Cubic Al2VAsO8 from first principles

This crystal was built from ScVO4 (I41/amd) by replacing Sc by Al, then replacing 50% of the V by As in an ordered pattern.

Our DFT code relaxed the cell in HSE06, with our DFT code's soft PAW datasets, plane waves to 420 eV, Gaussian smearing of 0.02 eV. A copy was also relaxed with r2SCAN (our DFT code), PBEsol+U (Quantum ESPRESSO; U = 3.25 eV on V 3d with atomic projectors) and the machine-learned potential MACE-MPA-0.

Computing times, on virtual CPUs of a shared AMD EPYC server
Method | k-points | One run
HSE06 (our DFT code) | 7×7×7 | 58 s on 6 CPUs
r2SCAN (our DFT code) | 7×7×7 | 33 s on 1 CPU
PBEsol+U (Quantum ESPRESSO) | 7×7×7 | not given
TASK (GPAW) | 7×7×7 | not given
mBJ (VASP) | 7×7×7 | not given
DD-RSH-CAM (VASP) | 4×4×4 | not given
HSE06+BSE (VASP) | 6×6×6 | not given
MACE-MPA-0 | n/a | under 1 s on 1 CPU
PBEsol+DMFT (w2dynamics) | 12×12×12 | not given
One run is the wall time to compute the 12-atom cell from scratch, at fixed geometry with those k-points, plus any analysis of its bands, orbitals and charges, which differs between methods. One run of DD-RSH-CAM (VASP) leaves out the run for its permittivity. The time of a method with +BSE in its name includes its semilocal bands and screening, but not the run whose gap it borrows. DMFT's k-points and times are for primitive cells, which can have fewer atoms, and one run covers its bands and all the iterations of its loop.

The crystal is cubic (F-43m). Its primitive cell in extended XYZ format, in Å:
12
Lattice="-2.8243 2.8243 3.9941 2.8243 -2.8243 3.9941 2.8243 2.8243 -3.9941" pbc="T T T"
O 2.824 1.453 -0.969
O 2.824 1.382 2.974
O 4.207 0 1.02
O 1.453 2.824 0.969
O 0 1.371 3.025
O 2.824 -1.382 2.974
O 1.442 0 1.02
O 1.371 0 4.964
Al 0 2.824 1.997
Al 0 0 0
As 0 0 3.994
V 2.824 0 1.997

Al has 4 O at 1.77 to 1.78 Å; V has 4 O at 1.69 Å; As has 4 O at 1.68 Å.

Property | HSE06 | r2SCAN | PBEsol+U | MACE-MPA-0
Band gap (eV) | 4.81 | 3.50 | 2.66 | n/a
Formation energy (eV/atom) | −2.171 | −2.308 | n/a | n/a
Volume per atom (Å³) | 10.62 | 10.67 | 10.84 | 11.20
Bulk modulus (GPa) | n/a | n/a | n/a | 182
Harmonic-mean electron mass (m_e) | n/a | 4.724 | 0.414 | n/a
Harmonic-mean hole mass (m_e) | n/a | 1.60 | 1.58 | n/a

The hybrid DD-RSH-CAM in the program VASP disagrees on the band gap, giving 6.73 eV. Dynamical mean-field theory (PBEsol+DMFT in w2dynamics; U = 5.8 eV and J = 0.64 eV on V d; a static U of 2 eV on As p and 8 eV on O p) describes the paramagnet at 600 K. Such results depend on U and J, and a gap is typically 0.6 eV off. The paramagnet is an insulator, whose states are 1% V d just below the gap and 73% just above. It has a gap of about 4.1 eV and no large unscreened d moment. Excitons were added by the Bethe-Salpeter equation (HSE06+BSE, in VASP), on PBEsol bands moved rigidly to the gap of HSE06. In tests, such excitons' binding energies lay up to 35% above those of published calculations. The ions are held still. In a polar crystal their screening weakens the real binding, at times severalfold if it is well under 1 eV. The equation's k-mesh and limited bands can put its refractive index 5% off, or 10% near the absorption edge. HSE06's gap is often 1 to 3 eV too narrow in a wide-gap crystal, and about 1 eV in a thin film, which puts the excitons too low by as much, and an index up to 15% too high. In HSE06+BSE, the lowest direct exciton's binding energy is 1.40 eV, the lowest bright exciton's energy is 3.72 eV and the mean refractive index at 589 nm is 2.01. The binding energy counts from the smallest direct gap, and that exciton is dark or weak.

At 0 K, HSE06 finds no imaginary vibration at the zone centre.